Trigonal InAl4P4Sb from first principles

The starting structure is that of AlP (F-43m), with 1/5 of the P replaced by Sb and 1/5 of the Al replaced by In in one ordered arrangement.

How was it computed?
The geometry is from HSE06 (VASP, 450 eV cutoff) under symmetry constraints. Values from r2SCAN (VASP) follow a separate relaxation.

Computing times, on virtual CPUs of a shared AMD EPYC server
Method | k-points | One run
HSE06 (VASP) | 4×4×4 | 6.6 min on 16 CPUs
r2SCAN (VASP) | 7×7×7 | 3.6 min on 2 CPUs
SCAN (VASP) | 7×7×7 | 9.6 min on 1 CPU
r2SCAN-L (VASP) | 7×7×7 | 3.8 min on 1 CPU
Hartree-Fock (VASP) | 4×4×4 | 7.3 min on 16 CPUs
One run is the wall time to compute the 10-atom cell from scratch, at fixed geometry with those k-points, plus any analysis of its bands, orbitals and charges, which differs between methods. Semilocal runs correct the energies, forces and stresses of HSE06 (VASP) for a coarse k-mesh, and a single run's time leaves them out.

Spin-orbit coupling is left out of the properties listed below, though the crystal holds Sb. The formation energy's elemental references include orthorhombic P. The HSE06 k-mesh is coarse, which can put its gap about 0.05 eV off.

Where are the atoms?
The crystal is trigonal (R3m). Its primitive cell in extended XYZ format, in Å:
10
Lattice="-4.023 0 0 -2.0115 3.484 0 2.0115 -1.1613 -16.4544" pbc="T T T"
Al 0 0 -0.363
Al 0 0 -9.645
Al -4.023 2.323 -6.551
Al -2.012 1.161 -3.451
P 0 0 -12
P -4.023 2.323 -8.922
P -2.012 1.161 -5.822
P 0 0 -2.728
In -2.012 1.161 -12.94
Sb -2.012 1.161 -15.736

What is known of its stability?
At 0 K, the machine-learned potential PET-OMAD-S finds no imaginary vibration in a supercell of 40 atoms.

What does the calculation predict?
Band gap (eV): HSE06 gives 0.90, r2SCAN gives 0.55
Formation energy (eV/atom): HSE06 gives −0.515, r2SCAN gives −0.528
Volume per atom (Å³): HSE06 gives 23.06, r2SCAN gives 23.12

In HSE06 the gap is indirect; the valence edge is mainly Sb p; the conduction edge is mainly Al p and P s. Hartree-Fock typically makes a semiconductor's gap 5.9 eV too wide. Hartree-Fock in the program VASP disagrees on the band gap, giving 6.09 eV. PBEsol in the program VASP disagrees on the band gap, giving 0.15 eV. The tight-binding model GFN1-xTB has no result, as it failed a test of convergence.